Relaxed structures: Hf2Zr3Pb

One point defect at a time was put into Hf2Zr3Pb: Pb vacancy; Zr interstitial. The perfect cell has 24 atoms. Its lattice was held, and the atoms relaxed.

A neutral Pb vacancy in Hf2Zr3Pb (P-6m2), 24-atom cell, relaxed in PBEsol (VASP):
{"group": "P-6", "cell": {"a": 6.463, "c": 15.049}, "sites": [["Hf", "2h", "1/3", "2/3", 0.3328], ["Hf", "6l", 0.3334, 0.1603, 0.3319], ["Pb", "3j", 0.3386, 0.0976, 0], ["Zr", "1f", "2/3", "1/3", 0.5], ["Zr", "2i", "2/3", "1/3", 0.1693], ["Zr", "3k", 0.1628, 0.8297, 0.5], ["Zr", "6l", 0.1536, 0.8171, 0.1694]]}

A neutral Zr interstitial in Hf2Zr3Pb (P-6m2), 24-atom cell, relaxed in PBEsol (VASP):
25
Lattice="6.4625 0 0 -3.2313 5.5967 0 0 0 15.0491" pbc="T T T"
Zr 3.106 3.844 0.19
Hf -0.533 1.036 1.158
Hf 0.295 5.5 2.519
Hf 1.602 2.655 2.66
Hf 4.757 2.81 2.697
Zr -2.716 5.342 3.086
Zr 4.984 0.908 5.065
Zr 0 3.756 5.051
Zr 1.91 0.941 5.177
Zr 3.26 3.593 5.203
Pb -1.57 2.764 7.618
Pb 1.636 2.762 7.626
Pb -3.191 5.573 7.586
Pb 0.083 5.539 7.651
Zr 1.538 0.858 10.108
Zr 0.064 3.612 10.091
Zr 3.206 3.761 10.119
Zr 4.812 0.973 10.154
Hf -0.102 5.43 12.327
Hf -1.625 2.998 12.46
Hf 1.765 2.657 12.587
Hf 3.105 5.581 12.614
Zr 4.157 1.182 14.405
Zr 1.712 0.597 15.024
Zr 0.057 3.682 14.97
